Computed properties of MoRuNi2 (I-4m2)

The starting structure is a calculated one from the Alexandria database (agm003183208).

r2SCAN: meta-GGA DFT, gave the structure
HSE06: hybrid DFT, relaxed for itself

Computing times, on virtual CPUs of a shared AMD EPYC server
Method | k-points | One run
r2SCAN | 14×14×14 | 1.8 min on 1 CPU
r2SCAN+rVV10 | 14×14×14 | 42 s on 1 CPU
HSE06 | 11×11×11 | 50 s on 8 CPUs
One run is the wall time to compute the 4-atom cell from scratch, at fixed geometry with those k-points, plus any analysis of its bands, orbitals and charges, which differs between methods.

The properties listed below are for a state with no moment on Ni. The plasma energy is the unscreened one, from the bands' slopes on the Fermi surface, which was sampled on a fine grid of its own, and not on the k-mesh. It is not the plasmon's energy, which is shifted by transitions between bands. Among metals that have been measured, Drude fits to optical data mostly come within 10% of such values for simple and noble metals. They are up to about 40% lower for transition metals and their compounds, and lower still for strongly correlated ones. The mean over directions is a root mean square. The resistivity is only the part that phonons cause in a perfect, ordered crystal, by the Boltzmann equation with harmonic phonons and no thermal expansion. In tests, half of 74 compounds measured 1.1 to 2 times r2SCAN's value, or 1.2 to 2.1 times PBEsol's, in part from their defects. A quarter measured more, carbides often several times as much, and a few about a third less than was computed. The mean over directions is the inverse of the mean conductivity, and is near a polycrystal's value. HSE06 tends to make a metal's bands too wide and its moments too large, so a GGA is often nearer to measurement.

The crystal is tetragonal (I-4m2). Its primitive cell in extended XYZ format, in Å:
4
Lattice="-1.8454 1.8454 3.6699 1.8454 -1.8454 3.6699 1.8454 1.8454 -3.6699" pbc="T T T"
Ni 0 0 3.67
Ni 1.845 0 1.835
Mo 0 0 0
Ru 0 1.845 1.835

Property | r2SCAN | HSE06
Formation energy (eV/atom) | −0.006 | 0.063
Volume per atom (Å³) | 12.50 | 12.33
Resistivity from phonons at 300 K (mean over directions), in μΩ cm | 23.1 | n/a
Drude plasma energy (mean over directions), in eV | 4.44 | n/a

It has no band gap in r2SCAN, and the states at the Fermi level are mainly Ni d and Ru d. It has none in HSE06 either.

At 0 K, r2SCAN finds no imaginary vibration in a supercell of 500 atoms.